Relaxed structures: GaAl7

One point defect at a time was put into GaAl7: Al vacancy (next to 11 Al and 1 Ga); Ga-on-Al antisite (next to 12 Al); Ga vacancy. The perfect cell has 32 atoms. Its lattice was held, and the atoms relaxed.

GaAl7 (Cmmm), relaxed in PBEsol (GPAW):
{"group": "Cmmm", "cell": {"a": 8.22, "b": 11.368, "c": 2.805}, "sites": [["Al", "2d", 0, 0, 0.5], ["Al", "4j", 0, 0.251, 0.5], ["Al", "8p", 0.2472, 0.1259, 0], ["Ga", "2c", 0, 0.5, 0.5]]}

A neutral Al vacancy (next to 11 Al and 1 Ga) in GaAl7 (Cmmm), 32-atom cell, relaxed in PBEsol (GPAW):
{"group": "Imm2", "cell": {"a": 8.22, "b": 11.218, "c": 11.368}, "sites": [["Al", "2a", 0, 0, 0.251], ["Al", "2a", 0, 0, 0.7492], ["Al", "2a", 0, 0, 0.9996], ["Al", "2b", 0, 0.5, 0.0019], ["Al", "2b", 0, 0.5, 0.7469], ["Al", "4d", 0, 0.249, 0.9989], ["Al", "4d", 0, 0.2496, 0.7493], ["Al", "4d", 0, 0.2533, 0.2514], ["Al", "8e", 0.2408, 0.377, 0.1285], ["Al", "8e", 0.2469, 0.3753, 0.8742], ["Al", "8e", 0.2476, 0.1249, 0.1255], ["Al", "8e", 0.2483, 0.3762, 0.3729], ["Ga", "2a", 0, 0, 0.5006], ["Ga", "2b", 0, 0.5, 0.4919], ["Ga", "4d", 0, 0.2477, 0.502]]}

A neutral Ga-on-Al antisite (next to 12 Al) in GaAl7 (Cmmm), 32-atom cell, relaxed in PBEsol (GPAW):
{"group": "Immm", "cell": {"a": 8.22, "b": 11.218, "c": 11.368}, "sites": [["Al", "2a", 0, 0, 0], ["Al", "4g", 0, 0.2498, 0], ["Al", "4i", 0, 0, 0.2504], ["Al", "4j", 0, 0.5, 0.2517], ["Al", "8l", 0, 0.2505, 0.2504], ["Al", "16o", 0.2472, 0.125, 0.1256], ["Al", "16o", 0.2488, 0.3746, 0.1264], ["Ga", "2b", 0, 0.5, 0.5], ["Ga", "2c", 0, 0, 0.5], ["Ga", "2d", 0, 0.5, 0], ["Ga", "4h", 0, 0.2504, 0.5]]}

A neutral Ga vacancy in GaAl7 (Cmmm), 32-atom cell, relaxed in PBEsol (GPAW):
{"group": "Immm", "cell": {"a": 8.22, "b": 11.218, "c": 11.368}, "sites": [["Al", "2a", 0, 0, 0], ["Al", "2d", 0, 0.5, 0], ["Al", "4g", 0, 0.2509, 0], ["Al", "4i", 0, 0, 0.2538], ["Al", "4j", 0, 0.5, 0.251], ["Al", "8l", 0, 0.2511, 0.2491], ["Al", "16o", 0.2476, 0.1229, 0.3757], ["Al", "16o", 0.2483, 0.1255, 0.1251], ["Ga", "2b", 0, 0.5, 0.5], ["Ga", "4h", 0, 0.2375, 0.5]]}
